Crystal record: K2Ni3Se4O12 (C2/m)

The starting structure is that of K2Cu3Se4O12 (P-1), with Cu replaced by Ni.

VASP relaxed the atoms and the lattice in PBE+U, with PBE PAW potentials (O, K_sv, Ni_pv, Se), a 520 eV cutoff, Gaussian smearing of 0.05 eV, U = 6.2 eV on Ni d and 4×3×4 k-points along the computed cell's own vectors. r2SCAN was run once at that geometry, with no U, from the same starting spins. The spins are collinear and spin–orbit coupling is left out, so no moment has an orbital part. An atom's moment is the part within a sphere round it, so the atoms' moments needn't add up to the cell's. In a test, such moments on V to Ni lay typically 0.2 to 0.4 μB from measured ordered moments. In a test, a search of spin orders like the one below ended with antiparallel spins for three in four known antiferromagnets, and with parallel ones for seven in eight ferromagnets.

Computing times, on virtual CPUs of a shared server
Method | k-points | Work | Runs | Total CPU time
PBE+U (VASP) | 4×3×4 | 1 cell of 21 atoms, relaxed | 6 | 3.4 h
r2SCAN (VASP) | 4×3×4 | 1 cell of 21 atoms, fixed geometry | 1 | 75 min
A total includes any relaxation, mostly from another method's geometry, and further runs for band edges, spin states, other properties or references, whose cells and meshes can differ.

The PBE+U formation energy is against the pure elements, each relaxed by the same method but with no U on Ni. It includes the fitted corrections of Wang et al. (2021) that the Materials Project uses: −0.687 eV for each O and −2.541 eV for each Ni. In a test on known compounds, such values lay typically 0.05 eV per atom from measured enthalpies, and over 0.18 in one case of ten. It doesn't show whether the crystal is stable against other compounds.

The crystal is monoclinic, C2/m (No. 12), with a = 16.885 Å, b = 5.513 Å, c = 7.059 Å, β = 92.5°. These and the sites are of the conventional cell, and the computed one has 21 atoms.

Element | Site | Position | Spin moment in PBE+U (μB) | Spin moment in r2SCAN (μB)
O | 8j | 0.1865, 0.2447, 0.2785 | 0.02 | 0.03
O | 8j | 0.0076, 0.2698, 0.2215 | 0.00 | 0.00
O | 4i | 0.3876, 0, 0.4055 | 0.02 | 0.04
O | 4i | 0.8801, 0, 0.0302 | −0.01 | −0.02
K | 4i | 0.1723, 0, 0.6108 | 0.00 | 0.00
Ni | 4i | 0.6015, 0, 0.3018 | 1.80 | 1.68
Ni | 2a | 0, 0, 0 | −1.80 | −1.69
Se | 4i | 0.4360, 0, 0.1977 | 0.01 | 0.02
Se | 4i | 0.1998, 0, 0.1304 | 0.01 | 0.01

Property | Method and value
Net spin moment of the 21-atom cell | PBE+U gives 2.00 μB, r2SCAN gives 2.00 μB
Formation energy | PBE+U gives −1.460 eV/atom
Volume | PBE+U gives 15.63 Å³ per atom

In PBE+U the state given has antiparallel spins that don't cancel, and a gap at the computed k-points. Its spins started with sizes of 3 μB on Ni. The crystal was first relaxed from a start with parallel spins, and two other patterns of signs were then tried at that geometry. The lower lay 7 meV per atom of Ni below the first state, so it was relaxed in its turn and is the one given. The first had parallel spins, with a net moment of 6.00 μB for this cell. So small a difference leaves the true order open. The relaxation kept the symmetry of the atoms and their starting spins. Any distortions of under 0.02 Å were then averaged out. The crystal started in the space group P-1 and ended in C2/m. That change may belong to this one state at 0 K, and need not be seen in a sample.